Relaxed structures: Pr2CuO4

Hydrostatic pressure was applied to Pr2CuO4. The atoms and the lattice relaxed at each pressure.

Pr2CuO4 (I4/mmm), spin-polarized, relaxed in PBE (VASP):
{"group": "I4/mmm", "cell": {"a": 3.97, "c": 11.921}, "sites": [["Cu", "2a", 0, 0, 0], ["O", "4c", 0, 0.5, 0], ["O", "4d", 0, 0.5, 0.25], ["Pr", "4e", 0, 0, 0.3543]]}

Pr2CuO4 (I4/mmm), at 2.5 GPa, spin-polarized, relaxed in PBE (VASP):
{"group": "I4/mmm", "cell": {"a": 3.952, "c": 11.825}, "sites": [["Cu", "2a", 0, 0, 0], ["O", "4c", 0, 0.5, 0], ["O", "4d", 0, 0.5, 0.25], ["Pr", "4e", 0, 0, 0.3547]]}

Pr2CuO4 (I4/mmm), at 5 GPa, spin-polarized, relaxed in PBE (VASP):
{"group": "I4/mmm", "cell": {"a": 3.935, "c": 11.735}, "sites": [["Cu", "2a", 0, 0, 0], ["O", "4c", 0, 0.5, 0], ["O", "4d", 0, 0.5, 0.25], ["Pr", "4e", 0, 0, 0.355]]}

Pr2CuO4 (I4/mmm), at 7.5 GPa, spin-polarized, relaxed in PBE (VASP):
{"group": "I4/mmm", "cell": {"a": 3.916, "c": 11.65}, "sites": [["Cu", "2a", 0, 0, 0], ["O", "4c", 0, 0.5, 0], ["O", "4d", 0, 0.5, 0.25], ["Pr", "4e", 0, 0, 0.3556]]}

Pr2CuO4 (I4/mmm), at 10 GPa, spin-polarized, relaxed in PBE (VASP):
{"group": "I4/mmm", "cell": {"a": 3.904, "c": 11.574}, "sites": [["Cu", "2a", 0, 0, 0], ["O", "4c", 0, 0.5, 0], ["O", "4d", 0, 0.5, 0.25], ["Pr", "4e", 0, 0, 0.3556]]}
